Relaxed structures: InGa3Al2P6

Biaxial strain was applied to InGa3Al2P6 in the (100) plane. Positive strain is tensile. Indices refer to the conventional cell of the ordered crystal (Cm). The atoms and the rest of the lattice relaxed, so that the only stress is the imposed one.

InGa3Al2P6 (Cm), relaxed in PBE (VASP):
{"group": "Cm", "cell": {"a": 20.513, "b": 3.944, "c": 6.832, "beta": 109.4}, "sites": [["Al", "2a", 0.1669, 0.5, 0.3339], ["Al", "2a", 0.3346, 0, 0.6666], ["Ga", "2a", 0.3353, 0.5, 0.1712], ["Ga", "2a", 0.4981, 0, 0.4952], ["Ga", "2a", 0.4984, 0.5, 0.0008], ["In", "2a", 0.1662, 0, 0.8317], ["P", "2a", 0.0349, 0, 0.7016], ["P", "2a", 0.0421, 0.5, 0.2082], ["P", "2a", 0.211, 0, 0.528], ["P", "2a", 0.213, 0.5, 0.0623], ["P", "2a", 0.374, 0.5, 0.8749], ["P", "2a", 0.3755, 0, 0.3755]]}

InGa3Al2P6 (Cm), +0.8% biaxial strain in the (100) plane, relaxed in PBE (VASP):
12
Lattice="0.0002 -3.9754 -0.0001 -6.8866 0.0003 -0.0001 3.4342 1.9873 -9.6379" pbc="T T T"
P 1.139 -1.988 -8.967
P -2.307 0 -8.83
In 1.134 -1.988 -6.424
Al -2.3 0 -6.417
P -1.265 -1.988 -5.578
P -4.487 0 -5.539
Al -1.161 -1.988 -3.185
Ga -4.575 0.001 -3.172
P -3.446 -1.987 -2.404
P 0.004 0 -2.435
Ga -3.462 -1.988 -0.031
Ga -6.871 0 -0.028

InGa3Al2P6 (Cm), +1.6% biaxial strain in the (100) plane, relaxed in PBE (VASP):
12
Lattice="0.0002 -4.007 -0.0001 -6.9412 0.0003 -0.0002 3.4613 2.0031 -9.603" pbc="T T T"
P 1.149 -2.004 -8.937
P -2.325 0 -8.802
In 1.143 -2.004 -6.392
Al -2.319 0 -6.39
P -1.275 -2.004 -5.563
P -4.523 0 -5.526
Al -1.17 -2.003 -3.17
Ga -4.611 0.001 -3.157
P -3.473 -2.003 -2.4
P 0.004 0 -2.432
Ga -3.487 -2.004 -0.026
Ga -6.926 0 -0.024

InGa3Al2P6 (Cm), +2.4% biaxial strain in the (100) plane, relaxed in PBE (VASP):
12
Lattice="0.0002 -4.0385 -0.0001 -6.9959 0.0003 -0.0003 3.4884 2.019 -9.5695" pbc="T T T"
P 1.157 -2.019 -8.908
P -2.343 0 -8.775
In 1.152 -2.02 -6.361
Al -2.338 0 -6.363
P -1.285 -2.019 -5.55
P -4.559 0 -5.513
Al -1.18 -2.019 -3.156
Ga -4.647 0 -3.143
P -3.5 -2.019 -2.396
P 0.003 0 -2.429
Ga -3.514 -2.019 -0.021
Ga -6.982 0.001 -0.02

InGa3Al2P6 (Cm), +2.4% biaxial strain in the (100) plane, other dimensions held, relaxed in PBE (VASP):
12
Lattice="0.0002 -4.0385 -0.0002 -6.9959 0.0003 0.0002 3.4891 2.0187 -9.6734" pbc="T T T"
P 1.158 -2.02 -9
P -2.342 0 -8.864
In 1.154 -2.02 -6.438
Al -2.338 0 -6.434
P -1.283 -2.019 -5.604
P -4.559 -0.001 -5.567
Al -1.18 -2.019 -3.196
Ga -4.648 0 -3.182
P -3.499 -2.019 -2.418
P 0.002 0 -2.449
Ga -3.514 -2.019 -0.028
Ga -6.981 0.001 -0.023
